Relaxed structures: SnMoSe4

In SnMoSe4, every Sn atom was replaced by Pt or Pb. Each began in the structure of SnMoSe4, and the atoms and the lattice relaxed within its symmetry.

SnMoSe4 (P3m1), unstable to distortion according to a learned potential, relaxed in LDA (SIESTA):
{"group": "P3m1", "cell": {"a": 3.605, "c": 11.945}, "sites": [["Mo", "1b", "1/3", "2/3", 0.6273], ["Se", "1a", 0, 0, 0.4988], ["Se", "1a", 0, 0, 0.9826], ["Se", "1b", "1/3", "2/3", 0.2628], ["Se", "1c", "2/3", "1/3", 0.7554], ["Sn", "1c", "2/3", "1/3", 0.1231]]}

PtMoSe4 (P3m1), unstable to distortion according to a learned potential, relaxed in LDA (SIESTA):
{"group": "P3m1", "cell": {"a": 3.513, "c": 11.487}, "sites": [["Mo", "1b", "1/3", "2/3", 0.6257], ["Pt", "1c", "2/3", "1/3", 0.1244], ["Se", "1a", 0, 0, 0.488], ["Se", "1a", 0, 0, 0.9984], ["Se", "1b", "1/3", "2/3", 0.2499], ["Se", "1c", "2/3", "1/3", 0.7636]]}

PbMoSe4 (P3m1), unstable to distortion according to a learned potential, relaxed in LDA (SIESTA):
{"group": "P3m1", "cell": {"a": 3.503, "c": 12.677}, "sites": [["Mo", "1b", "1/3", "2/3", 0.6279], ["Pb", "1c", "2/3", "1/3", 0.1227], ["Se", "1a", 0, 0, 0.5021], ["Se", "1a", 0, 0, 0.9594], ["Se", "1b", "1/3", "2/3", 0.2844], ["Se", "1c", "2/3", "1/3", 0.7535]]}

PbMoSe4 (P3m1), held on the lattice of SnMoSe4, relaxed in rev-vdW-DF2 (VASP):
{"group": "P3m1", "cell": {"a": 3.628, "c": 12.321}, "sites": [["Mo", "1b", "1/3", "2/3", 0.6279], ["Pb", "1c", "2/3", "1/3", 0.1228], ["Se", "1a", 0, 0, 0.5018], ["Se", "1a", 0, 0, 0.9684], ["Se", "1b", "1/3", "2/3", 0.2758], ["Se", "1c", "2/3", "1/3", 0.7534]]}

PbMoSe4 (P3m1), held on the lattice of SnMoSe4, relaxed in LDA (SIESTA):
{"group": "P3m1", "cell": {"a": 3.606, "c": 11.948}, "sites": [["Mo", "1b", "1/3", "2/3", 0.6279], ["Pb", "1c", "2/3", "1/3", 0.1228], ["Se", "1a", 0, 0, 0.4991], ["Se", "1a", 0, 0, 0.9642], ["Se", "1b", "1/3", "2/3", 0.2795], ["Se", "1c", "2/3", "1/3", 0.7564]]}
